Relaxed structures: Cs2AgGaCl6

Films of Cs2AgGaCl6 with (110) faces were cut to different thicknesses. Each has the bulk's composition, and bare surfaces. The in-plane lattice was held at the bulk's, and all atoms relaxed.

Cs2AgGaCl6 (Fm-3m), relaxed in HSE06:
{"group": "Fm-3m", "cell": {"a": 10.368}, "sites": [["Ag", "4a", 0, 0, 0], ["Cl", "24e", 0, 0, 0.2691], ["Cs", "8c", 0.25, 0.25, 0.25], ["Ga", "4b", 0, 0, 0.5]]}

The (110) surface of Cs2AgGaCl6 (Fm-3m), 7.2 Å film, relaxed in HSE06:
20
Lattice="7.3332 0 0 0 10.3707 0 0 0 19.9688" pbc="T T F"
Cl 1.99 0 6.511
Cl 5.344 0 6.511
Ga 3.667 0 7.986
Cl 3.667 2.724 8.057
Cl 3.667 7.647 8.057
Cs 0 2.441 8.216
Cs 0 7.93 8.216
Ag 3.667 5.185 8.283
Cl 2.087 0 9.778
Cl 5.246 0 9.778
Cl 1.579 5.185 10.191
Cl 5.754 5.185 10.191
Ag 0 0 11.686
Cs 3.667 2.744 11.753
Cs 3.667 7.627 11.753
Cl 0 2.462 11.912
Cl 0 7.909 11.912
Ga 0 5.185 11.983
Cl 1.677 5.185 13.458
Cl 5.656 5.185 13.458

The (110) surface of Cs2AgGaCl6 (Fm-3m), 7.2 Å film, relaxed in PBEsol:
20
Lattice="7.17 0 0 0 10.1399 0 0 0 19.9688" pbc="T T F"
Cl 1.891 0 6.538
Cl 5.279 0 6.538
Ga 3.585 0 7.991
Cl 3.585 2.655 8.07
Cl 3.585 7.485 8.07
Cs 0 2.401 8.265
Cs 0 7.739 8.265
Ag 3.585 5.07 8.409
Cl 2.014 0 9.818
Cl 5.156 0 9.818
Cl 1.571 5.07 10.151
Cl 5.599 5.07 10.151
Ag 0 0 11.56
Cs 3.585 2.669 11.703
Cs 3.585 7.471 11.703
Cl 0 2.415 11.899
Cl 0 7.725 11.899
Ga 0 5.07 11.978
Cl 1.694 5.07 13.431
Cl 5.476 5.07 13.431

The (110) surface of Cs2AgGaCl6 (Fm-3m), 7.2 Å film, relaxed in r2SCAN:
20
Lattice="7.2669 0 0 0 10.2769 0 0 0 19.9688" pbc="T T F"
Cl 1.944 0 6.516
Cl 5.323 0 6.516
Ga 3.633 0 7.979
Cl 3.633 2.669 8.073
Cl 3.633 7.608 8.073
Cs 0 2.447 8.225
Cs 0 7.83 8.225
Ag 3.633 5.138 8.383
Cl 2.049 0 9.801
Cl 5.218 0 9.801
Cl 1.585 5.138 10.168
Cl 5.682 5.138 10.168
Ag 0 0 11.586
Cs 3.633 2.692 11.744
Cs 3.633 7.585 11.744
Cl 0 2.469 11.896
Cl 0 7.808 11.896
Ga 0 5.138 11.99
Cl 1.689 5.138 13.453
Cl 5.578 5.138 13.453

The (110) surface of Cs2AgGaCl6 (Fm-3m), 10.8 Å film, relaxed in HSE06:
30
Lattice="7.3332 0 0 0 10.3707 0 0 0 23.5544" pbc="T T F"
Cl 1.995 0 6.468
Cl 5.338 0 6.468
Ga 3.667 0 7.954
Cl 3.667 2.708 7.995
Cl 3.667 7.662 7.995
Cs 0 2.432 8.123
Cs 0 7.939 8.123
Ag 3.667 5.185 8.195
Cl 2.059 0 9.74
Cl 5.275 0 9.74
Cl 1.633 5.185 10.112
Cl 5.701 5.185 10.112
Ag 0 0 11.777
Cs 3.667 2.581 11.777
Cl 0 2.667 11.777
Ga 0 5.185 11.777
Cl 0 7.704 11.777
Cs 3.667 7.789 11.777
Cl 1.633 5.185 13.442
Cl 5.701 5.185 13.442
Cl 2.059 0 13.815
Cl 5.275 0 13.815
Cs 0 2.432 15.431
Ag 3.667 5.185 15.359
Cs 0 7.939 15.431
Ga 3.667 0 15.6
Cl 3.667 2.708 15.559
Cl 3.667 7.662 15.559
Cl 1.995 0 17.087
Cl 5.338 0 17.087

The (110) surface of Cs2AgGaCl6 (Fm-3m), 10.8 Å film, relaxed in PBEsol:
30
Lattice="7.17 0 0 0 10.1399 0 0 0 23.5544" pbc="T T F"
Cl 1.903 0 6.551
Cl 5.267 0 6.551
Ga 3.585 0 8.027
Cl 3.585 2.653 8.049
Cl 3.585 7.487 8.049
Cs 0 2.385 8.219
Cs 0 7.754 8.219
Ag 3.585 5.07 8.301
Cl 1.977 0 9.831
Cl 5.193 0 9.831
Cl 1.633 5.07 10.109
Cl 5.537 5.07 10.109
Ag 0 0 11.777
Cs 3.585 2.52 11.777
Cl 0 2.573 11.777
Ga 0 5.07 11.777
Cl 0 7.567 11.777
Cs 3.585 7.62 11.777
Cl 1.633 5.07 13.446
Cl 5.537 5.07 13.446
Cl 1.977 0 13.723
Cl 5.193 0 13.723
Cs 0 2.385 15.336
Ag 3.585 5.07 15.254
Cs 0 7.754 15.336
Ga 3.585 0 15.527
Cl 3.585 2.653 15.505
Cl 3.585 7.487 15.505
Cl 1.903 0 17.004
Cl 5.267 0 17.004

The (110) surface of Cs2AgGaCl6 (Fm-3m), 10.8 Å film, relaxed in r2SCAN:
30
Lattice="7.2669 0 0 0 10.2769 0 0 0 23.5544" pbc="T T F"
Cl 1.955 0 6.508
Cl 5.312 0 6.508
Ga 3.633 0 7.992
Cl 3.633 2.662 8.045
Cl 3.633 7.615 8.045
Cs 0 2.43 8.164
Cs 0 7.847 8.164
Ag 3.633 5.138 8.261
Cl 2.013 0 9.797
Cl 5.254 0 9.797
Cl 1.641 5.138 10.104
Cl 5.625 5.138 10.104
Ag 0 0 11.777
Cs 3.633 2.554 11.777
Cl 0 2.654 11.777
Ga 0 5.138 11.777
Cl 0 7.623 11.777
Cs 3.633 7.723 11.777
Cl 1.641 5.138 13.451
Cl 5.625 5.138 13.451
Cl 2.013 0 13.757
Cl 5.254 0 13.757
Ag 3.633 5.138 15.293
Cs 0 2.43 15.39
Cs 0 7.847 15.39
Cl 3.633 2.662 15.509
Cl 3.633 7.615 15.509
Ga 3.633 0 15.562
Cl 1.955 0 17.046
Cl 5.312 0 17.046

The (110) surface of Cs2AgGaCl6 (Fm-3m), 14.3 Å film, relaxed in HSE06:
40
Lattice="7.3332 0 0 0 10.3707 0 0 0 27.14" pbc="T T F"
Cl 1.99 0 6.431
Cl 5.344 0 6.431
Ga 3.667 0 7.909
Cl 3.667 2.693 7.958
Cl 3.667 7.678 7.958
Cs 0 2.443 8.085
Cs 0 7.928 8.085
Ag 3.667 5.185 8.197
Cl 2.052 0 9.708
Cl 5.281 0 9.708
Cl 1.633 5.185 10.069
Cl 5.701 5.185 10.069
Ag 0 0 11.686
Cs 3.667 2.596 11.702
Cl 0 2.717 11.748
Cl 0 7.654 11.748
Cs 3.667 7.775 11.702
Ga 0 5.185 11.764
Cl 1.676 5.185 13.418
Cl 5.657 5.185 13.418
Cl 1.99 0 13.722
Cl 5.343 0 13.722
Ga 3.667 0 15.376
Cl 3.667 2.469 15.392
Cs 0 2.589 15.438
Cs 0 7.781 15.438
Cl 3.667 7.902 15.392
Ag 3.667 5.185 15.454
Cl 2.034 0 17.071
Cl 5.299 0 17.071
Cl 1.614 5.185 17.432
Cl 5.719 5.185 17.432
Ag 0 0 18.943
Cs 3.667 2.743 19.056
Cs 3.667 7.628 19.056
Cl 0 2.493 19.182
Ga 0 5.185 19.231
Cl 0 7.878 19.182
Cl 1.677 5.185 20.709
Cl 5.656 5.185 20.709

The (110) surface of Cs2AgGaCl6 (Fm-3m), 14.3 Å film, relaxed in PBEsol:
40
Lattice="7.17 0 0 0 10.1399 0 0 0 27.14" pbc="T T F"
Cl 1.897 0 6.548
Cl 5.273 0 6.548
Ga 3.585 0 8.013
Cl 3.585 2.644 8.049
Cl 3.585 7.496 8.049
Cs 0 2.4 8.229
Cs 0 7.74 8.229
Ag 3.585 5.07 8.345
Cl 1.974 0 9.832
Cl 5.196 0 9.832
Cl 1.627 5.07 10.121
Cl 5.543 5.07 10.121
Ag 0 0 11.698
Cs 3.585 2.539 11.743
Cs 3.585 7.601 11.743
Cl 0 2.613 11.799
Ga 0 5.07 11.828
Cl 0 7.527 11.799
Cl 1.684 5.07 13.474
Cl 5.486 5.07 13.474
Cl 1.901 0 13.666
Cl 5.269 0 13.666
Ga 3.585 0 15.312
Cl 3.585 2.457 15.341
Cl 3.585 7.683 15.341
Cs 0 2.531 15.397
Ag 3.585 5.07 15.442
Cs 0 7.609 15.397
Cl 1.958 0 17.019
Cl 5.212 0 17.019
Cl 1.611 5.07 17.308
Cl 5.559 5.07 17.308
Ag 0 0 18.795
Cs 3.585 2.67 18.911
Cs 3.585 7.47 18.911
Cl 0 2.426 19.091
Ga 0 5.07 19.127
Cl 0 7.714 19.091
Cl 1.688 5.07 20.592
Cl 5.482 5.07 20.592

The (110) surface of Cs2AgGaCl6 (Fm-3m), 14.3 Å film, relaxed in r2SCAN:
40
Lattice="7.2669 0 0 0 10.2769 0 0 0 27.14" pbc="T T F"
Cl 1.949 0 6.48
Cl 5.318 0 6.48
Ga 3.633 0 7.953
Cl 3.633 2.653 8.019
Cl 3.633 7.624 8.019
Cs 0 2.443 8.147
Cs 0 7.834 8.147
Ag 3.633 5.138 8.283
Cl 2.01 0 9.773
Cl 5.257 0 9.773
Cl 1.638 5.138 10.091
Cl 5.629 5.138 10.091
Ag 0 0 11.683
Cs 3.633 2.571 11.72
Cs 3.633 7.706 11.72
Cl 0 2.691 11.779
Ga 0 5.138 11.803
Cl 0 7.586 11.779
Cl 1.69 5.138 13.456
Cl 5.577 5.138 13.456
Cl 1.944 0 13.684
Cl 5.323 0 13.684
Ga 3.633 0 15.337
Cl 3.633 2.448 15.362
Cs 0 2.567 15.42
Cs 0 7.71 15.42
Cl 3.633 7.829 15.362
Ag 3.633 5.138 15.457
Cl 1.996 0 17.049
Cl 5.271 0 17.049
Cl 1.624 5.138 17.367
Cl 5.643 5.138 17.367
Ag 0 0 18.857
Cs 3.633 2.696 18.993
Cs 3.633 7.581 18.993
Cl 0 2.486 19.121
Cl 0 7.791 19.121
Ga 0 5.138 19.187
Cl 1.685 5.138 20.66
Cl 5.582 5.138 20.66
